Relaxed structures: RhGa4

Films of RhGa4 were cut with (001), (110) or (101) faces. Each has the bulk's composition, and bare surfaces. The in-plane lattice was held at the bulk's, and all atoms relaxed.

The (110) surface of RhGa4 (P-421c), 10.5 Å film, relaxed in r2SCAN:
30
Lattice="6.5584 0 0 0 7.0009 0 0 0 22.53" pbc="T T F"
Ga 4.501 3.937 6.233
Ga 1.222 6.565 6.233
Ga 2.143 4.418 7.199
Ga 5.422 6.083 7.199
Ga 4.863 1.692 7.689
Ga 1.583 1.809 7.689
Rh 6.454 3.528 8.08
Rh 3.175 6.973 8.08
Ga 4.086 4.239 8.951
Ga 0.807 6.262 8.951
Ga 1.43 4.03 10.083
Ga 4.709 6.471 10.083
Ga 2.605 1.127 10.428
Ga 5.885 2.373 10.428
Rh 0.303 0 11.265
Rh 3.583 3.5 11.265
Ga 5.885 4.628 12.102
Ga 2.605 5.874 12.102
Ga 4.709 0.53 12.447
Ga 1.43 2.971 12.447
Ga 0.807 0.739 13.579
Ga 4.086 2.761 13.579
Rh 3.175 0.028 14.45
Rh 6.454 3.473 14.45
Ga 1.583 5.192 14.841
Ga 4.863 5.309 14.841
Ga 5.422 0.917 15.331
Ga 2.143 2.583 15.331
Ga 1.222 0.436 16.297
Ga 4.501 3.064 16.297

The (110) surface of RhGa4 (P-421c), 10.5 Å film, relaxed in PBEsol:
30
Lattice="6.4971 0 0 0 7.0067 0 0 0 22.53" pbc="T T F"
Ga 4.392 3.674 6.251
Ga 1.143 6.836 6.251
Ga 2.11 4.623 7.259
Ga 5.359 5.887 7.259
Ga 5.109 1.45 7.754
Ga 1.861 2.053 7.754
Rh 6.386 3.535 8.028
Rh 3.138 6.975 8.028
Ga 4.051 4.057 8.963
Ga 0.802 6.453 8.963
Ga 1.298 4.134 10.098
Ga 4.547 6.376 10.098
Ga 2.537 1.158 10.438
Ga 5.785 2.346 10.438
Rh 0.21 0 11.265
Rh 3.458 3.503 11.265
Ga 5.785 4.661 12.092
Ga 2.537 5.849 12.092
Ga 4.547 0.631 12.432
Ga 1.298 2.873 12.432
Ga 0.802 0.554 13.567
Ga 4.051 2.95 13.567
Rh 3.138 0.031 14.502
Rh 6.386 3.472 14.502
Ga 1.861 4.953 14.776
Ga 5.109 5.557 14.776
Ga 5.359 1.12 15.271
Ga 2.11 2.383 15.271
Ga 1.143 0.171 16.279
Ga 4.392 3.332 16.279

The (101) surface of RhGa4 (P-421c), 7.9 Å film, relaxed in r2SCAN:
20
Lattice="8.2169 0 0 0 4.9504 0 0 0 20.4646" pbc="T T F"
Ga 7.529 0.962 7.094
Ga 7.53 3.493 7.094
Ga 5.3 2.228 7.666
Ga 2.994 0.99 8.024
Ga 2.994 3.465 8.024
Rh 5.168 4.703 8.488
Rh 0.906 2.228 8.661
Ga 1.124 4.703 9.552
Ga 7.058 0.985 9.837
Ga 7.058 3.47 9.836
Ga 4.422 0.995 10.628
Ga 4.422 3.46 10.628
Ga 2.139 2.228 10.913
Rh 2.357 4.703 11.803
Rh 6.312 2.228 11.976
Ga 0.269 0.99 12.44
Ga 0.269 3.465 12.44
Ga 6.18 4.703 12.798
Ga 3.95 1.018 13.371
Ga 3.951 3.437 13.371

The (101) surface of RhGa4 (P-421c), 7.9 Å film, relaxed in PBEsol:
20
Lattice="8.1706 0 0 0 4.9545 0 0 0 20.4646" pbc="T T F"
Ga 7.505 0.959 7.119
Ga 7.506 3.5 7.117
Ga 5.285 2.23 7.696
Ga 2.984 0.992 8.034
Ga 2.984 3.468 8.034
Rh 5.155 4.707 8.485
Rh 0.904 2.229 8.677
Ga 1.129 4.707 9.547
Ga 7.023 0.986 9.856
Ga 7.023 3.473 9.855
Ga 4.393 0.996 10.61
Ga 4.392 3.463 10.609
Ga 2.116 2.229 10.918
Rh 2.341 4.707 11.787
Rh 6.26 2.23 11.979
Ga 0.261 0.991 12.431
Ga 0.261 3.469 12.43
Ga 6.131 4.707 12.769
Ga 3.909 1.022 13.347
Ga 3.911 3.436 13.346
